Relaxed structures: CdCaAsCl

Films of CdCaAsCl with (11-20) faces were cut to different thicknesses. Each has the bulk's composition, and bare surfaces. Indices refer to the conventional cell of the ordered crystal (P-6m2). The in-plane lattice was held at the bulk's, and all atoms relaxed.

CdCaAsCl (P-6m2), relaxed in PBE (Quantum ESPRESSO):
{"group": "P-6m2", "cell": {"a": 4.72, "c": 6.1}, "sites": [["As", "1b", 0, 0, 0.5], ["Ca", "1a", 0, 0, 0], ["Cd", "1f", "2/3", "1/3", 0.5], ["Cl", "1e", "2/3", "1/3", 0]]}

The (11-20) surface of CdCaAsCl (P-6m2), 4.7 Å film, relaxed in PBE (Quantum ESPRESSO):
8
Lattice="6.0997 0 0 0 8.1761 0 0 0 15.3251" pbc="T T F"
As 0.379 4.151 6.062
Ca 3.428 4.378 6.47
Cl 3.428 7.048 6.581
Cd 0.379 6.226 7.638
Cd 0.379 2.138 7.687
Cl 3.428 2.959 8.744
Ca 3.428 0.29 8.855
As 0.379 0.063 9.263

The (11-20) surface of CdCaAsCl (P-6m2), 7.0 Å film, relaxed in PBE (Quantum ESPRESSO):
12
Lattice="6.0997 0 0 0 8.1761 0 0 0 17.6503" pbc="T T F"
As 0.379 3.923 6.265
Ca 3.428 4.233 6.412
Cl 3.428 6.889 6.456
Cd 0.379 6.345 7.173
Ca 3.428 0.062 8.825
As 0.379 0.183 8.825
Cl 3.428 2.869 8.825
Cd 0.379 3.162 8.825
Cd 0.379 6.345 10.477
Ca 3.428 4.233 11.238
Cl 3.428 6.889 11.195
As 0.379 3.923 11.386

The (11-20) surface of CdCaAsCl (P-6m2), 9.3 Å film, relaxed in PBE (Quantum ESPRESSO):
16
Lattice="6.0997 0 0 0 8.1761 0 0 0 19.9754" pbc="T T F"
As 0.379 3.992 6.157
Ca 3.428 4.279 6.342
Cl 3.428 6.939 6.427
Cd 0.379 6.244 7.42
Cd 0.379 2.82 8.547
Cl 3.428 2.838 8.724
Ca 3.428 0.066 8.767
As 0.379 0.076 9.051
As 0.379 4.164 10.924
Ca 3.428 4.154 11.209
Cl 3.428 6.926 11.251
Cd 0.379 6.908 11.429
Cd 0.379 2.156 12.556
Cl 3.428 2.851 13.549
Ca 3.428 0.191 13.633
As 0.379 8.08 13.819
